Relaxed structures: CdZnTe2

In CdZnTe2, every Zn atom was replaced by Mg, Mn or Hg. Each began in the structure of CdZnTe2, and the atoms and the lattice relaxed within its symmetry.

CdZnTe2 (P4/mmm), unstable to distortion according to a learned potential, relaxed in PBEsol (GPAW):
{"group": "P4/mmm", "cell": {"a": 4.127, "c": 5.833}, "sites": [["Cd", "1d", 0.5, 0.5, 0.5], ["Te", "1b", 0, 0, 0.5], ["Te", "1c", 0.5, 0.5, 0], ["Zn", "1a", 0, 0, 0]]}

CdMgTe2 (P4/mmm), relaxed in PBEsol (GPAW):
{"group": "P4/mmm", "cell": {"a": 4.204, "c": 5.968}, "sites": [["Cd", "1d", 0.5, 0.5, 0.5], ["Mg", "1a", 0, 0, 0], ["Te", "1b", 0, 0, 0.5], ["Te", "1c", 0.5, 0.5, 0]]}

CdMnTe2 (P4/mmm), spin-polarized, not the ground state, relaxed in PBEsol (GPAW):
{"group": "P4/mmm", "cell": {"a": 4.128, "c": 5.871}, "sites": [["Cd", "1d", 0.5, 0.5, 0.5], ["Mn", "1a", 0, 0, 0], ["Te", "1b", 0, 0, 0.5], ["Te", "1c", 0.5, 0.5, 0]]}

CdMnTe2 (P4/mmm), spin-polarized, not the ground state, relaxed in PBE (SIESTA):
{"group": "P4/mmm", "cell": {"a": 4.244, "c": 6.025}, "sites": [["Cd", "1d", 0.5, 0.5, 0.5], ["Mn", "1a", 0, 0, 0], ["Te", "1b", 0, 0, 0.5], ["Te", "1c", 0.5, 0.5, 0]]}

CdHgTe2 (P4/mmm), unstable to distortion according to a learned potential, relaxed in PBEsol (GPAW):
{"group": "P4/mmm", "cell": {"a": 4.245, "c": 5.978}, "sites": [["Cd", "1d", 0.5, 0.5, 0.5], ["Hg", "1a", 0, 0, 0], ["Te", "1b", 0, 0, 0.5], ["Te", "1c", 0.5, 0.5, 0]]}

CdHgTe2 (P4/mmm), unstable to distortion according to a learned potential, relaxed in PBE (SIESTA):
{"group": "P4/mmm", "cell": {"a": 4.338, "c": 6.132}, "sites": [["Cd", "1d", 0.5, 0.5, 0.5], ["Hg", "1a", 0, 0, 0], ["Te", "1b", 0, 0, 0.5], ["Te", "1c", 0.5, 0.5, 0]]}

CdMnTe2 (P4/mmm), held on the lattice of CdZnTe2, spin-polarized, relaxed in PBEsol (GPAW):
{"group": "P4/mmm", "cell": {"a": 4.127, "c": 5.833}, "sites": [["Cd", "1d", 0.5, 0.5, 0.5], ["Mn", "1a", 0, 0, 0], ["Te", "1b", 0, 0, 0.5], ["Te", "1c", 0.5, 0.5, 0]]}

CdMnTe2 (P4/mmm), held on the lattice of CdZnTe2, spin-polarized, relaxed in PBE (SIESTA):
{"group": "P4/mmm", "cell": {"a": 4.231, "c": 5.995}, "sites": [["Cd", "1d", 0.5, 0.5, 0.5], ["Mn", "1a", 0, 0, 0], ["Te", "1b", 0, 0, 0.5], ["Te", "1c", 0.5, 0.5, 0]]}
